Relaxed structures: Al3B3As4Sb2

In Al3B3As4Sb2, one As atom in 12 (site 2 of 4) was replaced by Si or S. All runs used one cell of 36 atoms, in which the atoms and the lattice relaxed.

Al3B3As4Sb2 (P3m1), relaxed in PBEsol (VASP):
{"group": "P3m1", "cell": {"a": 3.792, "c": 19.119}, "sites": [["Al", "1b", "1/3", "2/3", 0.1575], ["Al", "1b", "1/3", "2/3", 0.6811], ["Al", "1c", "2/3", "1/3", 0.3347], ["As", "1a", 0, 0, 0.1077], ["As", "1b", "1/3", "2/3", 0.285], ["As", "1b", "1/3", "2/3", 0.8095], ["As", "1c", "2/3", "1/3", 0.4639], ["B", "1a", 0, 0, 0.4956], ["B", "1a", 0, 0, 0.9987], ["B", "1c", "2/3", "1/3", 0.8415], ["Sb", "1a", 0, 0, 0.6144], ["Sb", "1c", "2/3", "1/3", 0.9604]]}

Si substituting for As (site 2 of 4) in Al3B3As4Sb2 (P3m1), 1 in 12, relaxed in r2SCAN (VASP):
{"group": "P31m", "cell": {"a": 6.54, "c": 19.245}, "sites": [["Al", "1a", 0, 0, 0.3364], ["Al", "2b", "1/3", "2/3", 0.333], ["Al", "3c", 0, 0.6663, 0.1584], ["Al", "3c", 0, 0.668, 0.6826], ["As", "2b", "1/3", "2/3", 0.4619], ["As", "3c", 0, 0.3331, 0.1087], ["As", "3c", 0, 0.667, 0.8099], ["As", "3c", 0, 0.6684, 0.2842], ["B", "1a", 0, 0, 0.8437], ["B", "2b", "1/3", "2/3", 0.8435], ["B", "3c", 0, 0.3246, 0.4914], ["B", "3c", 0, 0.3332, 0.0004], ["Sb", "1a", 0, 0, 0.9619], ["Sb", "2b", "1/3", "2/3", 0.9618], ["Sb", "3c", 0, 0.3346, 0.6124], ["Si", "1a", 0, 0, 0.4633]]}

Si substituting for As (site 2 of 4) in Al3B3As4Sb2 (P3m1), 1 in 12, relaxed in PBEsol (VASP):
{"group": "P31m", "cell": {"a": 6.505, "c": 19.266}, "sites": [["Al", "1a", 0, 0, 0.3384], ["Al", "2b", "1/3", "2/3", 0.334], ["Al", "3c", 0, 0.6663, 0.1584], ["Al", "3c", 0, 0.6681, 0.6833], ["As", "2b", "1/3", "2/3", 0.463], ["As", "3c", 0, 0.3332, 0.1071], ["As", "3c", 0, 0.6671, 0.8109], ["As", "3c", 0, 0.6694, 0.284], ["B", "1a", 0, 0, 0.8432], ["B", "2b", "1/3", "2/3", 0.8429], ["B", "3c", 0, 0.3261, 0.4918], ["B", "3c", 0, 0.3333, 0.9994], ["Sb", "1a", 0, 0, 0.961], ["Sb", "2b", "1/3", "2/3", 0.9609], ["Sb", "3c", 0, 0.3348, 0.6119], ["Si", "1a", 0, 0, 0.4651]]}

S substituting for As (site 2 of 4) in Al3B3As4Sb2 (P3m1), 1 in 12, spin-polarized, relaxed in r2SCAN (VASP):
36
Lattice="5.7768 3.3549 -0.026 -0.0171 -6.6803 -0.026 0.1303 -0.0752 -18.9335" pbc="T T T"
B 5.866 -3.381 -18.966
B 3.934 -0.044 -18.953
B 2.013 -3.404 -18.94
Sb 3.941 -4.508 -18.228
Sb 2.026 -1.173 -18.202
Sb 5.868 -1.16 -18.23
B 0.108 -4.525 -15.927
B 2.046 -1.184 -15.927
B 3.977 2.161 -15.927
As 0.122 -2.306 -15.298
As 3.97 -2.292 -15.324
As 2.045 1.047 -15.292
Al 3.939 -2.308 -12.872
Al 0.121 -2.271 -12.846
Al 2.111 1.008 -12.839
Sb 2.025 -3.444 -11.601
Sb 4.018 -0.093 -11.604
Sb 0.147 -0.046 -11.575
B 2.698 -3.082 -9.55
B 0.17 -0.81 -9.524
B 3.82 0.022 -9.295
As 2.064 -1.241 -8.775
As 4.036 2.174 -8.775
S 5.37 -0.873 -8.664
Al 5.588 -0.999 -6.439
Al 3.807 -4.396 -6.341
Al 1.862 -1.113 -6.315
As 1.798 -5.501 -5.592
As 3.785 -2.189 -5.402
As 5.717 1.157 -5.402
Al 1.839 -5.525 -3.104
Al 3.786 -2.192 -2.986
Al 5.72 1.158 -2.986
As 1.869 -3.328 -2.099
As 5.729 -3.294 -2.125
As 3.779 0.045 -2.119

S substituting for As (site 2 of 4) in Al3B3As4Sb2 (P3m1), 1 in 12, spin-polarized, relaxed in PBEsol (VASP):
36
Lattice="5.7418 3.3302 -0.0226 -0.0131 -6.6376 -0.0226 0.1127 -0.065 -18.9482" pbc="T T T"
B 5.816 -3.351 -18.959
B 3.892 -0.035 -18.952
B 1.985 -3.373 -18.936
Sb 3.903 -4.47 -18.232
Sb 1.996 -1.156 -18.209
Sb 5.813 -1.144 -18.231
B 0.086 -4.483 -15.936
B 2.01 -1.165 -15.941
B 3.93 2.16 -15.941
As 0.102 -2.274 -15.326
As 3.923 -2.27 -15.348
As 2.01 1.052 -15.328
Al 3.855 -2.307 -12.887
Al 0.099 -2.196 -12.865
Al 2.076 1.014 -12.871
Sb 0.099 -6.624 -11.56
Sb 1.947 -3.423 -11.56
Sb 3.978 -0.084 -11.608
B 2.734 -3.058 -9.558
B 0.19 -0.85 -9.536
B 3.798 0.02 -9.305
As 2.085 -1.235 -8.79
As 4.028 2.131 -8.79
S 5.355 -0.879 -8.705
Al 5.553 -0.994 -6.472
Al 3.793 -4.373 -6.352
Al 1.858 -1.11 -6.329
As 1.785 -5.463 -5.597
As 3.773 -2.178 -5.394
As 5.688 1.14 -5.394
Al 1.83 -5.489 -3.112
Al 3.767 -2.181 -2.976
Al 5.688 1.147 -2.976
As 1.86 -3.312 -2.073
As 5.701 -3.274 -2.095
As 3.752 0.046 -2.096
